Relaxed structures: CaAu10Cu2

One point defect at a time was put into CaAu10Cu2: Au-on-Cu antisite; N interstitial. The perfect cell has 26 atoms. Its lattice was held, and the atoms relaxed.

CaAu10Cu2 (P-1), relaxed in r2SCAN:
{"group": "P-1", "cell": {"a": 5.38, "b": 6.969, "c": 7.281, "alpha": 81.8, "beta": 68.32, "gamma": 67.29}, "sites": [["Au", "1b", 0, 0, 0.5], ["Au", "1f", 0.5, 0, 0.5], ["Au", "2i", 0.0172, 0.6422, 0.3235], ["Au", "2i", 0.2863, 0.2215, 0.2052], ["Au", "2i", 0.341, 0.6425, 0.6763], ["Au", "2i", 0.4915, 0.2221, 0.7944], ["Ca", "1a", 0, 0, 0], ["Cu", "1c", 0, 0.5, 0], ["Cu", "1e", 0.5, 0.5, 0]]}

CaAu10Cu2 (P-1), relaxed in PBEsol:
{"group": "P-1", "cell": {"a": 5.324, "b": 6.939, "c": 7.171, "alpha": 81.81, "beta": 68.21, "gamma": 67.44}, "sites": [["Au", "1b", 0, 0, 0.5], ["Au", "1f", 0.5, 0, 0.5], ["Au", "2i", 0.015, 0.641, 0.3293], ["Au", "2i", 0.2856, 0.2225, 0.2064], ["Au", "2i", 0.3439, 0.6414, 0.6706], ["Au", "2i", 0.4919, 0.2232, 0.793], ["Ca", "1a", 0, 0, 0], ["Cu", "1c", 0, 0.5, 0], ["Cu", "1e", 0.5, 0.5, 0]]}

A neutral Au-on-Cu antisite in CaAu10Cu2 (P-1), 26-atom cell, relaxed in r2SCAN:
26
Lattice="2.6902 6.4285 0 -2.6902 0 6.7661 8.0705 -6.4285 0" pbc="T T T"
Cu 4.035 -3.214 0
Cu 6.665 -3.203 0.015
Ca 0 0 0
Ca 5.38 0 0
Au 1.345 3.214 0
Au 2.7 -1.412 1.354
Au 7.981 -1.396 1.438
Au 2.804 1.391 1.384
Au 8.036 1.423 1.411
Au 5.343 -2.293 2.205
Au 5.412 2.321 2.214
Au 7.973 -4.136 2.264
Au 2.774 4.119 2.275
Au 1.353 0.02 3.322
Au -1.345 0 3.383
Au 4.035 0 3.383
Au 6.718 -0.02 3.444
Au 5.296 -4.119 4.491
Au 0.098 4.136 4.502
Au 2.658 -2.321 4.552
Au 2.727 2.293 4.561
Au 0.09 1.396 5.328
Au 0.035 -1.423 5.355
Au 5.266 -1.391 5.382
Au 5.371 1.412 5.412
Cu 1.406 3.203 6.751

A neutral Au-on-Cu antisite in CaAu10Cu2 (P-1), 26-atom cell, relaxed in PBEsol:
26
Lattice="2.6621 6.4076 0 -2.6621 0 6.6581 7.9863 -6.4076 0" pbc="T T T"
Cu 3.993 -3.204 0
Cu 6.595 -3.186 0.013
Ca 0 0 0
Ca 5.324 0 0
Au 1.331 3.204 0
Au 2.672 -1.419 1.344
Au 7.905 -1.393 1.419
Au 2.764 1.388 1.37
Au 7.955 1.429 1.397
Au 5.293 -2.286 2.2
Au 5.351 2.313 2.212
Au 7.902 -4.119 2.25
Au 2.734 4.1 2.263
Au -1.331 0 3.329
Au 1.338 0.013 3.274
Au 3.993 0 3.329
Au 6.649 -0.013 3.384
Au 5.253 -4.1 4.395
Au 2.635 -2.313 4.446
Au 0.084 4.119 4.408
Au 2.693 2.286 4.458
Au 0.081 1.393 5.239
Au 0.031 -1.429 5.261
Au 5.222 -1.388 5.288
Au 5.315 1.419 5.314
Cu 1.391 3.186 6.645

A neutral N interstitial in CaAu10Cu2 (P-1), 26-atom cell, relaxed in r2SCAN:
27
Lattice="2.6902 6.4285 0 -2.6902 0 6.7661 8.0705 -6.4285 0" pbc="T T T"
Ca 2.753 6.326 0.06
N 5.414 -2.13 0.638
Au 8.212 -1.41 1.325
Au 2.739 1.342 1.329
Au 8.128 1.397 1.338
Au 2.649 -1.477 1.374
Au 5.419 2.191 2.057
Au 8.149 -4.131 2.163
Au 2.719 4.022 2.209
Au 5.467 -2.452 2.679
Au -1.288 0.012 3.333
Au 6.786 0.018 3.336
Au 1.387 -0.031 3.362
Au 4.067 -0.019 3.37
Au 2.711 -2.419 4.282
Au 0.062 4.11 4.511
Au 2.766 2.299 4.55
Au 5.414 -4.287 4.751
Au 5.484 -1.469 5.331
Au 0.068 1.416 5.318
Au 5.417 1.381 5.349
Au -0.021 -1.406 5.351
Ca 2.729 -0.015 6.644
Cu 1.366 -3.194 6.656
Cu 4.097 -3.198 6.705
Cu 1.382 3.168 6.718
Cu -1.264 3.171 6.754

A neutral N interstitial in CaAu10Cu2 (P-1), 26-atom cell, relaxed in PBEsol:
27
Lattice="2.6621 6.4076 0 -2.6621 0 6.6581 7.9863 -6.4076 0" pbc="T T T"
Ca 2.723 6.301 0.047
N 5.338 -2.095 0.584
Au 8.101 -1.425 1.332
Au 2.709 1.357 1.329
Au 8.037 1.397 1.328
Au 2.655 -1.472 1.351
Au 5.361 2.207 2.087
Au 8.057 -4.127 2.155
Au 2.707 4.029 2.193
Au 5.403 -2.442 2.608
Au -1.273 0.004 3.281
Au 1.377 -0.042 3.305
Au 4.032 -0.028 3.313
Au 6.717 0.005 3.291
Au 2.703 -2.395 4.245
Au 2.717 2.282 4.427
Au 0.058 4.079 4.404
Au 5.369 -4.265 4.639
Au -0.013 -1.425 5.248
Au 0.064 1.403 5.237
Au 5.424 -1.465 5.255
Au 5.363 1.381 5.25
Ca 2.702 0.026 6.547
Cu 4 3.194 6.547
Cu 4.052 -3.198 6.603
Cu -1.249 3.168 6.649
Cu 1.37 3.159 6.615
